Au3Cu2Mg3 (P-4m2)

Au3Cu2Mg3 was derived from Au3Cu2Hg3 (P-4m2; itself made from Au3Cu by substitution) by replacing Hg by Mg.

The geometry is from PBE (GPAW, 550 eV cutoff) under symmetry constraints. Values from the machine-learned potential MACE-MPA-0 follow a separate relaxation.

Computing times, on virtual CPUs of a shared server
Method | k-points | One run
PBE (GPAW) | 10×10×5 | 3 min on 2 CPUs
MACE-MPA-0 | n/a | under 1 s on 1 CPU
One run is the wall time to compute the 8-atom cell from scratch, at fixed geometry with those k-points, plus any analysis of its bands, orbitals and charges, which differs between methods.

The density of states is a broadened average over interpolated bands, and can be 20% or more from the value at the Fermi level itself.

The crystal is tetragonal (P-4m2). Its primitive cell in extended XYZ format, in Å:
8
Lattice="3.9246 0 0 0 3.9246 0 0 0 8.6416" pbc="T T T"
Cu 0 0 0
Cu 0 0 4.321
Au 0 1.962 1.989
Au 1.962 0 6.653
Au 1.962 1.962 4.321
Mg 1.962 0 2.346
Mg 1.962 1.962 0
Mg 0 1.962 6.296

Property | Method and value
Formation energy (eV/atom) | PBE gives −0.369, MACE-MPA-0 gives −0.349
Volume per atom (Å³) | PBE gives 16.64, MACE-MPA-0 gives 16.58
Bulk modulus (GPa) | MACE-MPA-0 gives 86
Density of states at E_F (states/eV per atom) | PBE gives 0.33

It has no band gap in PBE, and the states at the Fermi level are mainly Au d, Cu d and Au p.

At 0 K, MACE-MPA-0 finds a vibration that is very soft or unstable.